Relaxed structures: Ba2Ag2AsSb

One point defect at a time was put into Ba2Ag2AsSb: As vacancy; Ba vacancy. The perfect cell has 24 atoms. Its lattice was held, and the atoms relaxed.

Ba2Ag2AsSb (P-6m2), relaxed in PBEsol (VASP):
{"group": "P-6m2", "cell": {"a": 4.691, "c": 8.997}, "sites": [["Ag", "1a", 0, 0, 0], ["Ag", "1d", "1/3", "2/3", 0.5], ["As", "1c", "1/3", "2/3", 0], ["Ba", "2i", "2/3", "1/3", 0.2402], ["Sb", "1b", 0, 0, 0.5]]}

Ba2Ag2AsSb (P-6m2), relaxed in LDA (our DFT code):
{"group": "P-6m2", "cell": {"a": 4.636, "c": 8.89}, "sites": [["Ag", "1a", 0, 0, 0], ["Ag", "1d", "1/3", "2/3", 0.5], ["As", "1c", "1/3", "2/3", 0], ["Ba", "2i", "2/3", "1/3", 0.2398], ["Sb", "1b", 0, 0, 0.5]]}

Ba2Ag2AsSb (P-6m2), relaxed in r2SCAN+D4 (our DFT code):
{"group": "P-6m2", "cell": {"a": 4.741, "c": 9.083}, "sites": [["Ag", "1a", 0, 0, 0], ["Ag", "1d", "1/3", "2/3", 0.5], ["As", "1c", "1/3", "2/3", 0], ["Ba", "2i", "2/3", "1/3", 0.2408], ["Sb", "1b", 0, 0, 0.5]]}

A neutral As vacancy in Ba2Ag2AsSb (P-6m2), 24-atom cell, spin-polarized, relaxed in r2SCAN (our DFT code):
{"group": "P-6m2", "cell": {"a": 9.51, "c": 9.154}, "sites": [["Ag", "1a", 0, 0, 0], ["Ag", "1f", "2/3", "1/3", 0.5], ["Ag", "3j", 0.0097, 0.5049, 0], ["Ag", "3k", 0.1669, 0.3338, 0.5], ["As", "3j", 0.1656, 0.3311, 0], ["Ba", "2h", "1/3", "2/3", 0.2422], ["Ba", "6n", 0.3307, 0.1653, 0.2398], ["Sb", "1b", 0, 0, 0.5], ["Sb", "3k", 0.5006, 0.0012, 0.5]]}

A neutral As vacancy in Ba2Ag2AsSb (P-6m2), 24-atom cell, spin-polarized, relaxed in PBEsol (VASP):
{"group": "P-6m2", "cell": {"a": 9.382, "c": 8.997}, "sites": [["Ag", "1b", 0, 0, 0.5], ["Ag", "1c", "1/3", "2/3", 0], ["Ag", "3j", 0.3471, 0.1735, 0], ["Ag", "3k", 0.5001, 0.0003, 0.5], ["As", "3j", 0.0029, 0.5015, 0], ["Ba", "2i", "2/3", "1/3", 0.2436], ["Ba", "6n", 0.1677, 0.3355, 0.2398], ["Sb", "1d", "1/3", "2/3", 0.5], ["Sb", "3k", 0.3319, 0.166, 0.5]]}

A neutral As vacancy in Ba2Ag2AsSb (P-6m2), 24-atom cell, spin-polarized, relaxed in LDA (our DFT code):
{"group": "P-6m2", "cell": {"a": 9.272, "c": 8.89}, "sites": [["Ag", "1b", 0, 0, 0.5], ["Ag", "1c", "1/3", "2/3", 0], ["Ag", "3j", 0.3484, 0.1742, 0], ["Ag", "3k", 0.5001, 0.0001, 0.5], ["As", "3j", 0.0031, 0.5015, 0], ["Ba", "2i", "2/3", "1/3", 0.2438], ["Ba", "6n", 0.1673, 0.3346, 0.2392], ["Sb", "1d", "1/3", "2/3", 0.5], ["Sb", "3k", 0.3319, 0.166, 0.5]]}

A neutral As vacancy in Ba2Ag2AsSb (P-6m2), 24-atom cell, spin-polarized, relaxed in r2SCAN+D4 (our DFT code):
{"group": "P-6m2", "cell": {"a": 9.483, "c": 9.083}, "sites": [["Ag", "1b", 0, 0, 0.5], ["Ag", "1c", "1/3", "2/3", 0], ["Ag", "3j", 0.3416, 0.1708, 0], ["Ag", "3k", 0.5002, 0.0005, 0.5], ["As", "3j", 0.0021, 0.5011, 0], ["Ba", "2i", "2/3", "1/3", 0.2418], ["Ba", "6n", 0.1678, 0.3357, 0.2397], ["Sb", "1d", "1/3", "2/3", 0.5], ["Sb", "3k", 0.3322, 0.1661, 0.5]]}

A neutral Ba vacancy in Ba2Ag2AsSb (P-6m2), 24-atom cell, relaxed in r2SCAN (our DFT code):
{"group": "P3m1", "cell": {"a": 9.51, "c": 9.154}, "sites": [["Ag", "1b", "1/3", "2/3", 0.4981], ["Ag", "1c", "2/3", "1/3", 0.006], ["Ag", "3d", 0.1589, 0.3177, 0.9874], ["Ag", "3d", 0.3309, 0.1655, 0.5034], ["As", "1b", "1/3", "2/3", 0.9925], ["As", "3d", 0.3385, 0.1692, 0.0113], ["Ba", "1a", 0, 0, 0.2298], ["Ba", "3d", 0.0047, 0.5023, 0.232], ["Ba", "3d", 0.5009, 0.0018, 0.7673], ["Sb", "1c", "2/3", "1/3", 0.4996], ["Sb", "3d", 0.1667, 0.3335, 0.5034]]}

A neutral Ba vacancy in Ba2Ag2AsSb (P-6m2), 24-atom cell, relaxed in PBEsol (VASP):
{"group": "P3m1", "cell": {"a": 9.382, "c": 8.997}, "sites": [["Ag", "1a", 0, 0, 0.5001], ["Ag", "1b", "1/3", "2/3", 0.0071], ["Ag", "3d", 0.346, 0.173, 0.9867], ["Ag", "3d", 0.5009, 0.0017, 0.4997], ["As", "1a", 0, 0, 0.991], ["As", "3d", 0.004, 0.502, 0.0131], ["Ba", "1c", "2/3", "1/3", 0.2295], ["Ba", "3d", 0.1635, 0.3271, 0.2318], ["Ba", "3d", 0.1686, 0.3372, 0.7669], ["Sb", "1b", "1/3", "2/3", 0.4968], ["Sb", "3d", 0.3342, 0.1671, 0.5071]]}

A neutral Ba vacancy in Ba2Ag2AsSb (P-6m2), 24-atom cell, relaxed in LDA (our DFT code):
{"group": "P3m1", "cell": {"a": 9.272, "c": 8.89}, "sites": [["Ag", "1b", "1/3", "2/3", 0.5006], ["Ag", "1c", "2/3", "1/3", 0.007], ["Ag", "3d", 0.1611, 0.3221, 0.9866], ["Ag", "3d", 0.332, 0.166, 0.4984], ["As", "1b", "1/3", "2/3", 0.9911], ["As", "3d", 0.3366, 0.1683, 0.013], ["Ba", "1a", 0, 0, 0.2295], ["Ba", "3d", 0.0067, 0.5034, 0.2319], ["Ba", "3d", 0.5023, 0.0046, 0.7669], ["Sb", "1c", "2/3", "1/3", 0.4954], ["Sb", "3d", 0.1659, 0.3318, 0.5088]]}

A neutral Ba vacancy in Ba2Ag2AsSb (P-6m2), 24-atom cell, relaxed in r2SCAN+D4 (our DFT code):
{"group": "P3m1", "cell": {"a": 9.483, "c": 9.083}, "sites": [["Ag", "1b", "1/3", "2/3", 0.4991], ["Ag", "1c", "2/3", "1/3", 0.0062], ["Ag", "3d", 0.1587, 0.3174, 0.9861], ["Ag", "3d", 0.331, 0.1655, 0.5037], ["As", "1b", "1/3", "2/3", 0.9925], ["As", "3d", 0.3382, 0.1691, 0.011], ["Ba", "1a", 0, 0, 0.2301], ["Ba", "3d", 0.0052, 0.5026, 0.2321], ["Ba", "3d", 0.5011, 0.0023, 0.7671], ["Sb", "1c", "2/3", "1/3", 0.4987], ["Sb", "3d", 0.1665, 0.3331, 0.5046]]}
